Relaxed structures: HfTiSi4

A uniaxial stress strained HfTiSi4 along [001]. Positive strain is tensile. Indices refer to the conventional cell of the ordered crystal (F222). The atoms and the rest of the lattice relaxed, so that the only stress is the imposed one.

HfTiSi4 (F222), -1% uniaxial strain along [001], relaxed in PBE (VASP):
{"group": "F222", "cell": {"a": 4.953, "b": 8.477, "c": 8.664}, "sites": [["Hf", "4b", 0, 0, 0.5], ["Si", "8f", 0, 0.1608, 0], ["Si", "8i", 0.25, 0.0929, 0.25], ["Ti", "4d", 0.25, 0.25, 0.75]]}

HfTiSi4 (F222), +1% uniaxial strain along [001], relaxed in PBE (VASP):
{"group": "F222", "cell": {"a": 4.929, "b": 8.467, "c": 8.839}, "sites": [["Hf", "4b", 0, 0, 0.5], ["Si", "8f", 0, 0.1603, 0], ["Si", "8i", 0.25, 0.093, 0.25], ["Ti", "4d", 0.25, 0.25, 0.75]]}

HfTiSi4 (F222), +2% uniaxial strain along [001], relaxed in PBE (VASP):
{"group": "F222", "cell": {"a": 4.917, "b": 8.462, "c": 8.927}, "sites": [["Hf", "4b", 0, 0, 0.5], ["Si", "8f", 0, 0.16, 0], ["Si", "8i", 0.25, 0.0931, 0.25], ["Ti", "4d", 0.25, 0.25, 0.75]]}

HfTiSi4 (F222), +2% uniaxial strain along [001], other dimensions held, relaxed in PBE (VASP):
{"group": "F222", "cell": {"a": 4.941, "b": 8.472, "c": 8.927}, "sites": [["Hf", "4b", 0, 0, 0.5], ["Si", "8f", 0, 0.1599, 0], ["Si", "8i", 0.25, 0.093, 0.25], ["Ti", "4d", 0.25, 0.25, 0.75]]}
